Relaxed structures: BaThBr6

One point defect at a time was put into BaThBr6: Br vacancy (7-fold site); Ba interstitial; Cu interstitial. The perfect cell has 32 atoms. Its lattice was held, and the atoms relaxed.

A neutral Br vacancy (7-fold site) in BaThBr6 (Pmma), 32-atom cell, spin-polarized, relaxed in rVV10 (doubtful: this method may have relaxed the cell to another structure than the given one):
{"group": "Amm2", "cell": {"a": 9.508, "b": 9.185, "c": 23.214}, "sites": [["Ba", "4d", 0, 0.2472, 0.1288], ["Ba", "4e", 0.5, 0.2453, 0.8797], ["Br", "2a", 0, 0, 0.2301], ["Br", "2a", 0, 0, 0.7307], ["Br", "2b", 0.5, 0, 0.7708], ["Br", "4c", 0.2014, 0, 0.068], ["Br", "4c", 0.2152, 0, 0.5808], ["Br", "4c", 0.2889, 0, 0.926], ["Br", "4c", 0.2925, 0, 0.4267], ["Br", "4d", 0, 0.2478, 0.457], ["Br", "4e", 0.5, 0.2402, 0.5369], ["Br", "8f", 0.1835, 0.2481, 0.3187], ["Br", "8f", 0.327, 0.2239, 0.1822], ["Th", "2a", 0, 0, 0.3674], ["Th", "2a", 0, 0, 0.8659], ["Th", "2b", 0.5, 0, 0.1138], ["Th", "2b", 0.5, 0, 0.6394]]}

A neutral Ba interstitial in BaThBr6 (Pmma), 32-atom cell, spin-polarized, relaxed in rVV10 (doubtful: this method may have relaxed the cell to another structure than the given one):
33
Lattice="0 -9.1846 0 9.5078 0 0 0 4.5923 11.6068" pbc="T T T"
Br 2.35 -6.888 0.928
Br 1.935 -2.296 0.891
Br 9.044 -4.626 1.735
Br 9.044 0.034 1.735
Br 5.191 -4.702 1.768
Br 5.191 0.109 1.768
Ba 7.176 -6.888 2.98
Th 2.288 -4.762 3.101
Th 2.288 0.169 3.101
Ba 7.235 -2.296 3.216
Br 4.041 -2.296 3.977
Br 0.73 -2.296 4.188
Br 0.58 -6.888 4.327
Br 4.127 -6.888 4.277
Br 7.027 -4.696 5.357
Br 7.027 0.104 5.357
Br 2.426 -4.614 6.235
Br 2.426 0.022 6.235
Br 8.876 -2.296 7.183
Br 5.408 -2.296 7.252
Br 8.767 2.296 7.398
Br 5.41 2.296 7.769
Ba 2.322 -2.296 8.425
Th 7.22 -4.41 8.482
Th 7.22 -0.183 8.482
Ba 2.19 2.296 8.501
Br 0.458 -4.467 9.84
Br 4.3 -4.346 9.83
Br 4.3 -0.246 9.83
Br 0.458 -0.125 9.84
Br 7.162 -2.296 10.678
Br 7.683 2.296 10.695
Ba 4.788 2.296 11.474

A neutral Cu interstitial in BaThBr6 (Pmma), 32-atom cell, spin-polarized, relaxed in rVV10 (doubtful: this method may have relaxed the cell to another structure than the given one):
{"group": "C2", "cell": {"a": 23.214, "b": 9.185, "c": 9.508, "beta": 90.0}, "sites": [["Ba", "4c", 0.1276, 0.507, 0.7473], ["Ba", "4c", 0.1293, 0.0029, 0.7508], ["Br", "4c", 0.0205, 0.7562, 0.7542], ["Br", "4c", 0.0265, 0.2536, 0.7421], ["Br", "4c", 0.069, 0.4922, 0.068], ["Br", "4c", 0.0701, 0.0162, 0.0707], ["Br", "4c", 0.0701, 0.5007, 0.4271], ["Br", "4c", 0.0725, 0.0063, 0.4294], ["Br", "4c", 0.1746, 0.7528, 0.9622], ["Br", "4c", 0.175, 0.7538, 0.5331], ["Br", "4c", 0.1796, 0.2557, 0.5394], ["Br", "4c", 0.1809, 0.2568, 0.955], ["Br", "4c", 0.2109, 0.0033, 0.2472], ["Br", "4c", 0.212, 0.5068, 0.2474], ["Cu", "2b", 0, 0.2243, 0.5], ["Th", "4c", 0.1149, 0.7497, 0.2447], ["Th", "4c", 0.1273, 0.257, 0.2465]]}
